Relaxed structures from a DFT study of interstitial Al in Si2CN4 (Aea2)

They can include metastable forms and reference structures, such as a clean host or a free molecule. Learned potentials proposed many of the starting structures, and made any amorphous part.

A periodic cell (1 Al, 24 C, 96 N and 48 Si atoms, atomic moments summing to 0.7 μB), relaxed in r2SCAN:
169
Lattice="0 -13.9259 0 0 0 -14.5487 10.9346 -6.963 -7.2743" pbc="T T T"
C 10.927 -6.964 -21.585
N 10.793 -8.161 -21.535
N 10.242 -17.092 -21.078
Si 7.677 -18.076 -19.401
Si 10.402 -16.746 -19.399
Si 8.731 -9.785 -19.39
C 8.211 -6.966 -19.153
N 10.781 -15.125 -19.125
N 8.366 -8.161 -19.113
N 8.06 -5.771 -19.13
N 8.889 -17.101 -18.651
N 10.249 -10.15 -18.65
N 7.507 -10.753 -18.65
Si 8.735 -16.748 -16.973
Si 7.666 -11.113 -16.975
Si 4.929 -9.786 -16.974
Si 10.409 -9.793 -16.975
Si 6.003 -4.15 -16.977
N 8.36 -15.125 -16.698
C 8.196 -13.931 -16.734
N 8.032 -12.738 -16.708
N 5.292 -8.16 -16.706
N 10.774 -8.168 -16.706
C 5.459 -6.967 -16.737
C 10.933 -6.974 -16.735
N 5.624 -5.773 -16.705
N 7.519 -17.719 -16.228
N 10.249 -17.108 -16.223
N 6.153 -10.748 -16.223
N 3.414 -10.155 -16.227
N 8.892 -10.154 -16.228
N 4.783 -3.178 -16.233
Si 4.935 -16.741 -14.558
Si 0.52 -11.101 -14.552
Si 3.259 -9.791 -14.551
Si 8.734 -9.773 -14.56
Si 2.204 -4.15 -14.554
Si 7.676 -18.06 -14.55
Si 10.419 -16.757 -14.545
Si 6.002 -11.102 -14.545
N 5.303 -15.116 -14.29
N 10.839 -15.137 -14.279
C 5.472 -13.922 -14.313
N 0.125 -12.728 -14.316
N 5.641 -12.729 -14.275
N 2.881 -8.167 -14.291
N 8.335 -8.147 -14.333
C 2.729 -6.972 -14.322
C 8.199 -6.95 -14.329
N 2.575 -5.776 -14.293
N 8.062 -5.753 -14.252
N 6.156 -17.705 -13.811
N 8.89 -17.081 -13.808
N 2.038 -10.758 -13.803
N 7.517 -10.732 -13.796
N 4.774 -10.145 -13.798
N 10.257 -10.11 -13.807
N 0.69 -3.796 -13.799
N 3.422 -3.181 -13.803
Si 8.739 -16.716 -12.133
Si 2.198 -11.113 -12.125
Si 7.676 -11.083 -12.117
Si 4.928 -9.778 -12.122
Si 10.388 -9.708 -12.135
Si 0.537 -4.151 -12.122
Si 6.006 -4.134 -12.136
Si 3.269 -2.823 -12.124
N 2.9 -15.124 -11.854
N 8.401 -15.087 -11.87
C 2.738 -13.93 -11.888
C 8.226 -13.895 -11.888
N 2.575 -12.736 -11.861
N 5.304 -8.151 -11.866
C 0.006 -6.968 -11.881
C 5.476 -6.958 -11.896
N 5.658 -5.766 -11.872
N 8.058 -12.703 -11.846
N 10.523 -8.005 -11.835
N 0.168 -5.774 -11.85
N 10.914 -19.735 -11.723
N 7.51 -17.666 -11.391
N 10.246 -17.1 -11.377
N 0.681 -10.76 -11.379
N 6.152 -10.741 -11.374
N 3.413 -10.141 -11.376
N 8.888 -10.114 -11.365
N 2.052 -3.791 -11.375
N 4.784 -3.182 -11.38
Al 9.636 -6.774 -10.66
Si 7.69 -18.105 -9.731
Si 4.964 -16.768 -9.701
Si 10.397 -16.732 -9.703
Si 0.525 -11.118 -9.701
Si 6.001 -11.103 -9.699
Si 3.256 -9.793 -9.696
Si 8.735 -9.722 -9.687
N 8.252 -5.818 -9.736
Si 2.213 -4.151 -9.699
N 8.637 -8.005 -9.566
C 5.54 -13.95 -9.459
C 10.919 -13.909 -9.5
C 2.742 -6.971 -9.459
N 5.38 -15.148 -9.422
N 10.754 -15.103 -9.435
N 5.717 -12.755 -9.441
N 0.155 -12.742 -9.435
N 2.9 -8.165 -9.427
N 2.585 -5.776 -9.432
C 7.823 -6.998 -9.258
N 6.167 -17.79 -8.965
N 8.884 -17.115 -8.955
N 0.695 -3.794 -8.951
N 3.44 -3.184 -8.958
N 2.033 -10.753 -8.948
N 7.493 -10.653 -8.938
N 4.761 -10.175 -8.942
N 10.244 -10.137 -8.94
Si 8.725 -16.741 -7.283
Si 2.201 -11.132 -7.274
Si 7.665 -11.084 -7.277
Si 4.922 -9.794 -7.27
Si 10.407 -9.785 -7.265
Si 6.005 -4.179 -7.274
Si 0.53 -4.146 -7.273
Si 3.275 -2.83 -7.281
C 2.761 -13.94 -7.053
C 8.199 -13.915 -7.079
N 8.057 -12.717 -7.078
N 2.903 -15.135 -7.012
N 8.344 -15.112 -7.028
N 2.649 -12.74 -7.048
N 5.295 -8.173 -7.003
C 0.018 -6.972 -7.034
C 5.463 -6.981 -7.019
N 0.133 -5.77 -7.003
N 5.614 -5.785 -6.951
N 7.521 -17.724 -6.532
N 0.673 -10.81 -6.521
N 6.146 -10.759 -6.522
N 3.402 -10.142 -6.522
N 8.889 -10.134 -6.518
N 2.053 -3.802 -6.533
N 4.795 -3.185 -6.54
C 0.281 -13.941 -5.051
Si 4.947 -16.756 -4.862
Si 2.191 -4.139 -4.853
Si 0.503 -11.158 -4.836
Si 5.989 -11.113 -4.848
Si 3.243 -9.791 -4.846
N 5.313 -15.129 -4.589
C 5.466 -13.934 -4.614
N 5.622 -12.739 -4.575
N 2.849 -8.168 -4.563
C 2.674 -6.974 -4.596
N 2.487 -5.781 -4.566
N 6.163 -17.719 -4.104
N 2.037 -10.792 -4.109
N 4.768 -10.143 -4.101
N 0.695 -3.689 -4.104
N 3.435 -3.201 -4.11
Si 2.193 -11.119 -2.427
Si 0.526 -4.117 -2.44
Si 3.269 -2.83 -2.437
N 2.885 -15.13 -2.184
C 2.719 -13.937 -2.19
N 0.146 -5.752 -2.237
N 2.54 -12.746 -2.133
N 0.68 -10.74 -1.68
N 2.046 -3.789 -1.682

A periodic cell (1 Al, 24 C, 96 N and 48 Si atoms, charge +2, atomic moments summing to 0.6 μB), relaxed in r2SCAN:
169
Lattice="0 -13.9259 0 0 0 -14.5487 10.9346 -6.963 -7.2743" pbc="T T T"
C 10.856 -7.133 -21.644
N 10.259 -17.369 -21.075
Si 7.644 -18.079 -19.406
Si 10.41 -16.851 -19.43
Si 8.773 -9.788 -19.412
N 10.823 -15.211 -19.314
N 8.508 -8.141 -19.174
C 8.233 -6.967 -19.192
N 7.968 -5.791 -19.153
N 8.895 -17.142 -18.654
N 7.529 -10.705 -18.651
N 10.271 -10.219 -18.662
Si 8.732 -16.733 -16.985
Si 7.706 -11.076 -16.98
Si 4.94 -9.776 -16.964
Si 10.439 -9.784 -16.995
Si 6.002 -4.149 -16.98
N 8.344 -15.103 -16.759
C 8.219 -13.902 -16.771
N 10.873 -8.159 -16.828
N 8.086 -12.704 -16.725
C 5.411 -6.954 -16.698
N 5.61 -5.764 -16.701
N 5.191 -8.139 -16.627
N 7.501 -17.69 -16.217
N 10.244 -17.086 -16.225
N 2.746 -15.181 -16.196
N 6.189 -10.71 -16.225
N 3.439 -10.259 -16.213
N 8.923 -10.101 -16.23
N 4.773 -3.159 -16.23
Si 4.938 -16.699 -14.577
Si 6.053 -11.06 -14.551
Si 8.775 -9.736 -14.551
Si 2.204 -4.353 -14.568
Si 7.657 -18.04 -14.537
Si 10.393 -16.711 -14.548
Si 0.598 -11.342 -14.535
Si 3.273 -9.873 -14.546
N 10.742 -15.084 -14.293
N 5.053 -15.039 -14.287
C 5.429 -13.88 -14.328
N 0.673 -13.071 -14.349
N 5.725 -12.721 -14.313
N 2.838 -8.246 -14.326
N 8.422 -8.103 -14.306
C 2.843 -7.05 -14.295
C 8.182 -6.923 -14.293
N 0.315 -1.444 -14.327
Al 2.194 -1.412 -14.313
N 2.865 -5.835 -14.205
N 7.935 -5.744 -14.217
N 3.28 -3.079 -13.899
N 6.12 -17.635 -13.793
N 8.879 -17.081 -13.786
N 2.086 -10.845 -13.761
N 7.549 -10.696 -13.795
N 4.795 -10.152 -13.796
N 10.278 -10.107 -13.791
N 0.698 -4.03 -13.798
N 2.702 -15.048 -12.447
Si 8.746 -16.728 -12.102
Si 7.698 -11.071 -12.118
Si 2.227 -11.05 -12.067
Si 10.439 -9.782 -12.11
Si 4.965 -9.728 -12.132
Si 0.541 -4.266 -12.086
Si 5.98 -4.082 -12.115
Si 3.234 -2.811 -12.133
C 2.673 -13.872 -12.006
C 8.23 -13.899 -11.871
N 8.04 -12.707 -11.862
N 5.303 -8.082 -11.94
C 0.077 -7.069 -11.899
C 5.421 -6.883 -11.915
N 8.415 -15.092 -11.824
N 10.889 -8.183 -11.791
N 5.521 -5.68 -11.842
N 2.634 -12.728 -11.715
N 0.287 -5.889 -11.714
N 7.49 -17.674 -11.372
N 10.251 -17.161 -11.363
N 6.184 -10.679 -11.373
N 3.449 -10.09 -11.365
N 8.917 -10.111 -11.365
N 2.05 -3.75 -11.366
N 4.753 -3.057 -11.408
N 0.702 -10.795 -11.346
Si 7.644 -18.09 -9.706
Si 10.438 -16.873 -9.676
Si 4.934 -16.673 -9.695
Si 0.541 -11.105 -9.655
Si 6.014 -11.046 -9.699
Si 8.777 -9.794 -9.678
Si 3.286 -9.73 -9.679
Si 2.231 -4.113 -9.671
N 5.28 -15.048 -9.471
C 0.047 -13.924 -9.474
C 5.454 -13.854 -9.48
C 2.776 -6.915 -9.457
N 7.933 -5.816 -9.491
N 10.908 -15.278 -9.36
N 0.177 -12.729 -9.354
N 5.607 -12.663 -9.446
N 2.893 -8.114 -9.423
C 8.229 -6.985 -9.445
N 2.666 -5.716 -9.439
N 8.533 -8.152 -9.344
N 6.14 -17.66 -8.957
N 8.912 -17.195 -8.947
N 2.07 -10.715 -8.948
N 7.53 -10.733 -8.944
N 10.266 -10.291 -8.947
N 4.807 -10.072 -8.945
N 0.709 -3.783 -8.944
N 3.421 -3.099 -8.948
Si 8.778 -16.822 -7.277
Si 2.228 -11.051 -7.267
Si 7.68 -11.147 -7.278
Si 10.454 -9.946 -7.278
Si 4.972 -9.73 -7.265
Si 0.553 -4.122 -7.263
Si 5.967 -4.093 -7.271
Si 3.265 -2.749 -7.262
C 8.298 -13.973 -7.055
N 8.567 -15.153 -7.025
N 2.881 -15.06 -6.997
C 2.745 -13.862 -7.017
N 8.044 -12.789 -7.034
N 2.61 -12.667 -6.975
N 5.372 -8.116 -6.969
C 0.006 -6.932 -7.024
C 5.467 -6.914 -7.031
N 0.204 -5.744 -6.969
N 5.56 -5.712 -7.033
N 7.49 -17.691 -6.526
N 0.696 -10.706 -6.537
N 6.176 -10.732 -6.525
N 8.926 -10.175 -6.537
N 3.443 -10.072 -6.527
N 2.068 -3.745 -6.52
N 4.775 -3.101 -6.5
Si 0.545 -11.113 -4.878
Si 3.277 -9.724 -4.854
Si 2.228 -4.117 -4.854
Si 4.934 -16.671 -4.822
Si 6.013 -11.06 -4.845
C 0.08 -13.948 -4.613
C 5.475 -13.87 -4.562
N 0.23 -12.754 -4.637
N 5.63 -12.678 -4.555
N 2.87 -8.109 -4.568
C 2.8 -6.906 -4.598
N 2.74 -5.699 -4.559
N 5.309 -15.064 -4.486
N 6.135 -17.684 -4.097
N 2.063 -10.729 -4.12
N 4.792 -10.085 -4.098
N 0.694 -3.853 -4.109
N 3.378 -3.054 -4.07
Si 2.222 -11.149 -2.48
Si 0.527 -4.282 -2.458
N 2.663 -12.857 -2.398
Si 3.236 -2.873 -2.384
C 0.092 -7.118 -2.175
N 0.236 -5.919 -2.196
C 2.714 -13.995 -2.091
N 0.714 -10.948 -1.676
N 2.047 -3.905 -1.673

A periodic cell (24 C, 96 N and 48 Si atoms), relaxed in r2SCAN:
168
Lattice="0 -13.9259 0 0 0 -14.5487 10.9346 -6.963 -7.2743" pbc="T T T"
N 10.803 -8.215 -21.548
N 10.252 -17.162 -21.079
Si 7.661 -18.086 -19.403
Si 10.405 -16.782 -19.408
Si 8.748 -9.803 -19.406
N 10.765 -15.151 -19.172
N 8.409 -8.168 -19.161
C 8.203 -6.981 -19.179
N 7.996 -5.793 -19.141
N 8.892 -17.136 -18.653
N 10.255 -10.18 -18.652
N 7.516 -10.744 -18.649
Si 8.738 -16.752 -16.983
Si 7.673 -11.105 -16.974
Si 4.931 -9.781 -16.972
Si 10.413 -9.795 -16.982
Si 6.002 -4.143 -16.973
C 8.204 -13.926 -16.755
N 8.367 -15.121 -16.748
N 8.041 -12.732 -16.706
N 5.274 -8.153 -16.685
N 10.793 -8.166 -16.748
C 5.457 -6.962 -16.732
N 5.64 -5.771 -16.718
N 7.516 -17.708 -16.223
N 10.252 -17.106 -16.23
N 6.159 -10.739 -16.227
N 3.42 -10.166 -16.227
N 8.898 -10.143 -16.227
N 4.78 -3.181 -16.225
Si 4.932 -16.738 -14.552
Si 10.402 -16.747 -14.553
Si 0.54 -11.161 -14.55
Si 6.006 -11.098 -14.551
Si 3.254 -9.809 -14.552
Si 8.748 -9.779 -14.55
Si 7.666 -18.065 -14.547
Si 2.22 -4.18 -14.543
N 5.284 -15.108 -14.29
N 10.759 -15.119 -14.291
C 5.465 -13.917 -14.316
N 0.175 -12.788 -14.282
N 5.647 -12.726 -14.282
N 2.841 -8.196 -14.286
N 8.409 -8.146 -14.291
C 2.738 -6.995 -14.307
C 8.21 -6.957 -14.313
N 2.636 -5.794 -14.266
N 8.013 -5.769 -14.275
C 0.02 -0.058 -14.309
N 6.156 -17.692 -13.798
N 8.891 -17.109 -13.798
N 2.052 -10.792 -13.8
N 7.518 -10.731 -13.8
N 10.256 -10.152 -13.796
N 4.778 -10.139 -13.807
N 0.697 -3.85 -13.795
N 3.421 -3.185 -13.801
Si 8.741 -16.75 -12.12
Si 2.214 -11.119 -12.117
Si 7.669 -11.104 -12.126
Si 4.935 -9.768 -12.134
Si 10.418 -9.804 -12.118
Si 0.548 -4.184 -12.112
Si 5.994 -4.128 -12.125
Si 3.263 -2.82 -12.127
N 2.862 -15.127 -11.873
C 2.738 -13.929 -11.877
C 8.206 -13.928 -11.891
N 8.02 -12.737 -11.875
N 5.31 -8.141 -11.88
C 0.019 -6.998 -11.882
C 5.456 -6.944 -11.9
N 5.6 -5.749 -11.86
N 8.391 -15.119 -11.848
N 2.615 -12.731 -11.816
N 10.809 -8.184 -11.839
N 0.207 -5.809 -11.804
N 7.512 -17.71 -11.377
N 10.254 -17.131 -11.375
N 0.692 -10.772 -11.375
N 6.156 -10.728 -11.38
N 8.9 -10.155 -11.372
N 3.422 -10.125 -11.38
N 2.059 -3.797 -11.369
N 4.783 -3.152 -11.378
Si 7.657 -18.087 -9.704
Si 10.413 -16.791 -9.696
Si 4.94 -16.72 -9.702
Si 0.537 -11.117 -9.696
Si 5.995 -11.087 -9.704
Si 3.263 -9.767 -9.703
Si 8.753 -9.802 -9.694
Si 2.218 -4.138 -9.69
C 5.458 -13.901 -9.464
C 8.204 -6.984 -9.461
C 2.742 -6.95 -9.451
N 7.97 -5.801 -9.451
C 0.011 -0.008 -9.469
N 10.789 -15.172 -9.406
N 5.316 -15.098 -9.43
N 0.162 -12.738 -9.405
N 5.599 -12.705 -9.438
N 8.438 -8.166 -9.411
N 2.865 -8.149 -9.439
N 2.618 -5.752 -9.4
N 6.153 -17.692 -8.951
N 8.897 -17.152 -8.952
N 2.053 -10.746 -8.953
N 7.514 -10.747 -8.951
N 4.783 -10.11 -8.954
N 3.425 -3.149 -8.95
N 10.259 -10.199 -8.948
N 0.696 -3.792 -8.948
Si 8.743 -16.777 -7.28
Si 2.211 -11.095 -7.277
Si 7.66 -11.128 -7.278
Si 4.94 -9.764 -7.273
Si 10.419 -9.838 -7.272
Si 0.545 -4.148 -7.272
Si 5.988 -4.13 -7.276
Si 3.266 -2.799 -7.272
C 8.197 -13.954 -7.056
N 2.871 -15.108 -6.997
N 8.4 -15.142 -7.026
C 2.736 -13.911 -7.03
N 7.992 -12.766 -7.029
N 2.6 -12.714 -7.001
N 5.322 -8.144 -6.989
C 0.009 -6.966 -7.038
C 5.454 -6.946 -7.034
N 0.194 -5.776 -6.998
N 5.584 -5.748 -7.017
N 7.509 -17.722 -6.529
N 0.691 -10.746 -6.533
N 6.153 -10.741 -6.526
N 8.9 -10.186 -6.527
N 3.423 -10.12 -6.527
N 2.058 -3.779 -6.525
N 4.784 -3.147 -6.524
Si 0.536 -11.126 -4.862
Si 2.216 -4.152 -4.854
Si 4.936 -16.732 -4.843
Si 5.998 -11.097 -4.85
Si 3.259 -9.783 -4.848
N 5.295 -15.107 -4.556
C 5.459 -13.914 -4.599
N 0.152 -12.753 -4.623
N 5.622 -12.72 -4.58
N 2.85 -8.17 -4.559
C 2.736 -6.971 -4.612
N 2.62 -5.771 -4.603
C 0.014 -0.024 -4.623
N 6.155 -17.703 -4.1
N 2.051 -10.774 -4.109
N 4.779 -10.128 -4.103
N 0.695 -3.823 -4.102
N 3.422 -3.176 -4.098
Si 2.212 -11.139 -2.434
Si 0.547 -4.194 -2.427
Si 3.259 -2.841 -2.419
C 2.735 -13.958 -2.187
N 2.616 -12.76 -2.194
C 0.022 -7.017 -2.185
N 0.191 -5.824 -2.177
N 2.854 -15.156 -2.117
N 0.694 -10.804 -1.68
N 2.059 -3.833 -1.673

A periodic cell (1 Al, 24 C, 96 N and 48 Si atoms, charge -4, atomic moments summing to 0.5 μB), relaxed in r2SCAN:
169
Lattice="0 -13.9259 0 0 0 -14.5487 10.9346 -6.963 -7.2743" pbc="T T T"
N 10.221 -17.078 -21.088
Si 7.677 -18.032 -19.409
Si 10.407 -16.74 -19.418
Si 8.752 -9.751 -19.402
C 10.915 -13.905 -19.202
C 8.238 -6.928 -19.175
N 8.075 -5.735 -19.168
N 10.776 -15.103 -19.139
N 8.387 -8.124 -19.099
N 6.161 -17.713 -18.643
N 8.884 -17.071 -18.641
N 7.514 -10.708 -18.644
N 10.254 -10.13 -18.629
Si 8.729 -16.75 -16.963
Si 7.659 -11.102 -16.976
Si 10.412 -9.79 -16.955
Si 6.002 -4.165 -16.973
Si 4.897 -9.823 -16.949
N 8.052 -12.734 -16.753
N 8.344 -15.125 -16.674
C 8.193 -13.931 -16.743
N 5.323 -8.198 -16.693
N 10.755 -8.164 -16.652
C 5.499 -7.006 -16.748
C 10.899 -6.967 -16.708
N 5.694 -5.816 -16.748
N 7.523 -17.732 -16.217
N 10.238 -17.097 -16.207
N 6.146 -10.779 -16.212
N 8.891 -10.168 -16.207
N 3.385 -10.147 -16.228
N 4.8 -3.237 -16.209
C 2.512 -13.962 -16.076
Si 0.415 -11.185 -14.633
Si 2.194 -4.147 -14.56
Si 7.672 -18.089 -14.537
Si 4.942 -16.811 -14.536
Si 10.384 -16.754 -14.527
N 0.033 -12.807 -14.509
Si 5.982 -11.163 -14.535
Si 3.186 -9.856 -14.546
Si 8.721 -9.813 -14.529
N 5.373 -15.193 -14.259
N 10.757 -15.119 -14.274
Al 1.483 -14.053 -14.292
C 5.51 -13.998 -14.3
C 10.932 -13.927 -14.299
N 5.703 -12.805 -14.28
N 8.356 -8.181 -14.29
C 2.665 -7.011 -14.309
C 8.22 -6.984 -14.32
N 2.461 -5.819 -14.309
N 8.087 -5.788 -14.303
N 2.865 -8.203 -14.248
N 6.17 -17.776 -13.768
N 8.87 -17.11 -13.782
N 1.953 -10.831 -13.839
N 7.495 -10.762 -13.776
N 4.727 -10.23 -13.804
N 10.235 -10.161 -13.778
N 0.698 -3.698 -13.798
N 3.452 -3.267 -13.788
C 2.418 -14.038 -12.457
Si 2.14 -11.293 -12.157
Si 8.682 -16.786 -12.085
Si 7.679 -11.092 -12.08
Si 4.877 -9.872 -12.128
Si 10.383 -9.764 -12.094
Si 6.018 -4.215 -12.077
Si 0.545 -4.11 -12.142
Si 3.256 -2.763 -12.118
C 10.92 -20.869 -11.887
N 8.254 -15.144 -11.873
C 8.177 -13.937 -11.877
N 5.249 -8.236 -11.879
N 10.802 -8.142 -11.9
C 5.437 -7.044 -11.893
N 5.607 -5.851 -11.868
N 0.111 -5.742 -11.927
N 2.883 -15.12 -11.84
N 2.457 -12.869 -11.811
N 8.107 -12.728 -11.836
N 10.229 -17.06 -11.388
N 0.654 -10.75 -11.369
N 6.13 -10.803 -11.373
N 3.365 -10.24 -11.402
N 2.061 -3.837 -11.37
N 4.796 -3.227 -11.368
N 7.55 -17.842 -11.327
N 8.854 -10.058 -11.348
Si 4.992 -16.811 -9.7
Si 10.375 -16.706 -9.704
Si 0.504 -11.121 -9.709
Si 6.007 -11.137 -9.687
Si 3.229 -9.858 -9.741
Si 2.217 -4.175 -9.704
Si 7.81 -18.257 -9.593
Si 8.75 -9.602 -9.626
N 10.79 -15.096 -9.479
N 2.875 -8.21 -9.499
C 2.71 -7.015 -9.487
N 5.387 -15.183 -9.378
C 5.534 -13.984 -9.431
N 5.717 -12.789 -9.402
N 0.071 -12.73 -9.4
N 2.536 -5.821 -9.412
N 8.574 -8.051 -9.159
N 6.188 -17.825 -8.954
N 8.831 -16.931 -8.982
N 7.487 -10.658 -8.955
N 10.218 -10.278 -8.954
N 4.733 -10.211 -8.956
N 8.479 -5.699 -9.039
N 2.006 -10.766 -8.934
N 0.702 -3.792 -8.932
N 3.459 -3.244 -8.943
C 9.034 -6.874 -8.691
C 10.174 -6.896 -7.722
Si 8.722 -16.677 -7.294
Si 2.178 -11.122 -7.264
Si 7.674 -11.033 -7.293
Si 4.902 -9.795 -7.293
Si 10.401 -9.702 -7.342
N 10.797 -8.078 -7.267
Si 6.028 -4.172 -7.275
Si 0.542 -4.138 -7.25
Si 3.29 -2.848 -7.283
N 2.92 -15.136 -7.051
C 2.734 -13.946 -7.06
N 5.225 -8.153 -7.077
C 8.201 -13.862 -7.024
N 2.548 -12.754 -7.013
N 8.033 -12.668 -7.042
C 5.471 -6.974 -7.03
N 0.173 -5.772 -6.995
N 8.373 -15.052 -6.934
N 5.688 -5.795 -6.905
N 7.505 -17.639 -6.516
N 0.671 -10.749 -6.51
N 6.148 -10.709 -6.523
N 3.401 -10.16 -6.513
N 8.899 -10.109 -6.515
N 2.054 -3.776 -6.509
N 4.786 -3.215 -6.518
Si 6.002 -11.09 -4.852
Si 4.935 -16.744 -4.842
Si 0.514 -11.089 -4.819
Si 3.241 -9.804 -4.825
Si 2.221 -4.107 -4.817
N 5.386 -15.12 -4.673
C 5.511 -13.923 -4.652
N 0.101 -12.708 -4.589
N 5.681 -12.729 -4.608
N 2.908 -8.15 -4.601
C 2.747 -6.953 -4.623
N 2.591 -5.756 -4.6
N 2.027 -10.756 -4.086
N 4.77 -10.153 -4.09
N 0.688 -3.766 -4.105
N 3.432 -3.142 -4.073
Si 2.18 -11.235 -2.386
Si 0.561 -4.133 -2.422
Si 3.278 -2.678 -2.362
C 0.075 -6.955 -2.243
N 0.316 -5.782 -2.23
N 3.081 -15.025 -2.084
N 2.592 -12.785 -2.132
N 0.653 -10.691 -1.719
N 2.069 -3.771 -1.681

A periodic cell (1 Al, 24 C, 96 N and 48 Si atoms, charge +3), relaxed in r2SCAN:
169
Lattice="0 -13.9259 0 0 0 -14.5487 10.9346 -6.963 -7.2743" pbc="T T T"
N 10.789 -8.132 -21.595
N 10.214 -17.106 -21.092
Si 7.651 -18.105 -19.407
Si 10.345 -16.743 -19.426
Si 8.738 -9.8 -19.405
N 10.698 -15.029 -19.23
N 8.508 -8.168 -19.07
C 8.267 -6.986 -19.139
N 8.049 -5.801 -19.144
N 8.863 -17.105 -18.654
N 7.519 -10.756 -18.655
N 10.252 -10.272 -18.641
Si 8.701 -16.784 -16.96
Si 7.668 -11.134 -16.979
Si 4.94 -9.788 -17.02
Si 10.413 -9.828 -16.97
Si 5.968 -4.167 -16.98
N 5.29 -8.16 -16.752
N 10.854 -8.212 -16.777
N 8.348 -15.156 -16.686
C 8.176 -13.962 -16.73
N 8.016 -12.766 -16.718
C 5.412 -6.962 -16.748
N 5.511 -5.761 -16.663
N 3.417 -10.135 -16.256
N 7.488 -17.771 -16.225
N 10.219 -17.168 -16.224
N 6.16 -10.728 -16.236
N 8.911 -10.186 -16.226
N 4.782 -3.134 -16.246
Si 4.955 -16.645 -14.597
Si 5.986 -11.054 -14.563
Si 3.282 -9.734 -14.615
Si 7.612 -18.131 -14.546
Si 10.365 -16.819 -14.542
Si 0.535 -11.085 -14.547
Si 8.752 -9.82 -14.549
N 2.941 -8.003 -14.479
Si 2.233 -4.037 -14.544
N 10.703 -15.186 -14.272
N 5.359 -15.041 -14.298
C 10.928 -14.005 -14.338
C 0.068 -13.907 -14.292
C 5.428 -13.836 -14.312
N 8.416 -8.185 -14.3
C 8.133 -7.013 -14.287
C 2.834 -6.845 -14.261
N 0.306 -12.725 -14.193
N 5.479 -12.633 -14.25
N 7.822 -5.846 -14.202
N 2.756 -5.647 -13.868
N 6.1 -17.672 -13.813
N 8.855 -17.203 -13.802
N 7.507 -10.767 -13.805
N 2.032 -10.57 -13.798
N 10.261 -10.226 -13.81
N 4.788 -10.01 -13.812
N 0.695 -3.769 -13.816
N 3.419 -3.018 -13.806
Si 0.546 -4.133 -12.166
Si 3.297 -2.548 -12.157
Si 8.679 -16.834 -12.133
Si 7.66 -11.167 -12.136
Si 2.208 -10.929 -12.131
Si 10.424 -9.861 -12.127
Si 4.963 -9.728 -12.131
Si 5.898 -4.042 -12.148
C 0.231 -6.976 -11.961
N 8.245 -15.217 -11.852
C 8.089 -14.019 -11.898
C 2.708 -13.737 -11.863
N 7.909 -12.823 -11.888
N 2.659 -12.54 -11.858
N 10.78 -8.238 -11.862
N 5.335 -8.018 -11.893
C 5.227 -6.838 -11.947
N 0.819 -5.868 -11.924
N 4.936 -5.608 -11.946
Al 2.921 -5.478 -11.916
N 2.747 -14.95 -11.802
N 2.165 -3.757 -11.454
N 7.434 -17.844 -11.399
N 10.197 -17.19 -11.389
N 4.772 -16.909 -11.374
N 6.159 -10.68 -11.379
N 0.693 -10.626 -11.374
N 8.909 -10.247 -11.387
N 3.422 -9.936 -11.364
N 2.789 -5.748 -9.982
Si 7.617 -18.144 -9.701
Si 10.367 -16.805 -9.723
Si 4.952 -16.659 -9.66
Si 0.522 -11.115 -9.721
Si 6.007 -11.068 -9.7
Si 8.758 -9.838 -9.725
Si 2.243 -4.064 -9.683
N 0.227 -12.779 -9.588
Si 3.278 -9.779 -9.648
C 2.843 -6.929 -9.564
C 0.061 -0.048 -9.561
N 10.717 -15.171 -9.473
N 5.555 -12.674 -9.489
N 8.394 -8.209 -9.489
C 8.162 -7.029 -9.48
C 10.925 -13.985 -9.447
C 5.433 -13.868 -9.421
N 7.905 -5.85 -9.419
N 5.294 -15.061 -9.296
N 2.919 -8.084 -9.321
N 6.116 -17.71 -8.963
N 8.852 -17.178 -8.975
N 7.528 -10.776 -8.957
N 2.035 -10.725 -8.96
N 10.272 -10.182 -8.962
N 0.72 -3.86 -8.975
N 4.8 -10.084 -8.941
N 3.427 -3.144 -8.929
Si 8.688 -16.778 -7.307
Si 2.195 -11.125 -7.278
Si 7.687 -11.135 -7.281
Si 10.394 -9.751 -7.308
Si 0.551 -4.221 -7.272
Si 5.967 -4.158 -7.278
Si 4.95 -9.789 -7.239
Si 3.253 -2.813 -7.228
N 8.315 -15.15 -7.06
C 8.202 -13.949 -7.059
N 2.589 -12.748 -7.084
N 0.236 -5.86 -7.093
N 5.534 -5.774 -7.059
N 2.819 -15.143 -6.956
C 2.707 -13.945 -7.044
N 8.108 -12.746 -6.991
C 5.441 -6.975 -7.019
N 5.328 -8.174 -6.935
N 7.49 -17.752 -6.536
N 0.672 -10.802 -6.536
N 6.167 -10.787 -6.538
N 3.414 -10.158 -6.537
N 8.9 -10.141 -6.534
N 2.061 -3.846 -6.533
N 4.78 -3.164 -6.524
Si 0.508 -11.181 -4.861
Si 6.006 -11.146 -4.86
Si 3.247 -9.824 -4.854
Si 4.936 -16.759 -4.843
Si 2.22 -4.205 -4.848
C 5.484 -13.957 -4.592
N 0.155 -12.81 -4.604
N 5.658 -12.766 -4.585
N 2.869 -8.21 -4.559
C 2.745 -7.013 -4.602
N 2.623 -5.814 -4.58
C 0.002 -0.08 -4.625
N 5.315 -15.149 -4.533
N 6.14 -17.755 -4.107
N 2.023 -10.795 -4.113
N 4.774 -10.184 -4.128
N 0.702 -3.87 -4.091
N 3.414 -3.201 -4.11
Si 2.192 -11.138 -2.437
Si 0.549 -4.221 -2.413
Si 3.258 -2.817 -2.448
C 2.697 -13.949 -2.178
N 2.791 -15.153 -2.144
N 2.597 -12.748 -2.138
N 0.213 -5.838 -2.066
N 0.675 -10.775 -1.68
N 2.091 -3.86 -1.67
